Monoclinic Rb2CaThSe4 from first principles

The starting structure is a calculated one from the Alexandria database (agm004821705).

How was it computed?
r2SCAN: meta-GGA DFT (our DFT code), gave the structure
HSE06: hybrid DFT (VASP), at the r2SCAN geometry
PBEsol: plane-wave DFT (our DFT code), relaxed for itself

Computing times, on virtual CPUs of a shared AMD EPYC server
Method | k-points | One run
r2SCAN (our DFT code) | 4×6×3 | 73 s on 1 CPU
PBEsol (our DFT code) | 4×6×3 | 38 s on 1 CPU
r2SCAN+rVV10 (VASP) | 4×6×3 | not given
TASK (VASP) | 4×6×3 | not given
HSE06 (VASP) | 2×4×2 | not given
Hartree-Fock (our DFT code) | 2×4×2 | 3.7 min on 1 CPU
One run is the wall time to compute the 8-atom cell from scratch, at fixed geometry with those k-points, plus any analysis of its bands, orbitals and charges, which differs between methods.

Spin-orbit coupling is left out of the properties listed below, though the crystal holds Th.

What does the calculation predict?
Property | Method and value
Band gap (eV) | r2SCAN gives 2.41, HSE06 gives 2.80, PBEsol gives 1.94
Formation energy (eV/atom) | r2SCAN gives −1.961, PBEsol gives −1.671
Volume per atom (Å³) | r2SCAN gives 32.63, PBEsol gives 31.47
Mean static permittivity | r2SCAN gives 10.2, PBEsol gives 11.0
Bulk modulus (GPa) | PBEsol gives 34

In r2SCAN the gap is nearly direct; the valence edge is mainly Se p; the conduction edge is mainly Th d. Hartree-Fock typically makes a semiconductor's gap 5.9 eV too wide. Hartree-Fock in our DFT code disagrees on the band gap, giving 8.39 eV.

What is known of its stability?
At 0 K, r2SCAN finds no imaginary vibration at the zone centre.

Where are the atoms?
data_Rb2CaThSe4
_symmetry_space_group_name_H-M 'P2/m'
_symmetry_Int_Tables_number 10
_cell_length_a 7.495
_cell_length_b 4.386
_cell_length_c 8.33
_cell_angle_alpha 90
_cell_angle_beta 107.6
_cell_angle_gamma 90
loop_
_atom_site_label
_atom_site_fract_x
_atom_site_fract_y
_atom_site_fract_z
Ca1 0 0.5 0.5
Se1 0.2428 0 0.6979
Se2 0.2735 0.5 0.2995
Rb1 0 0 0
Rb2 0.5 0.5 0
Th1 0.5 0 0.5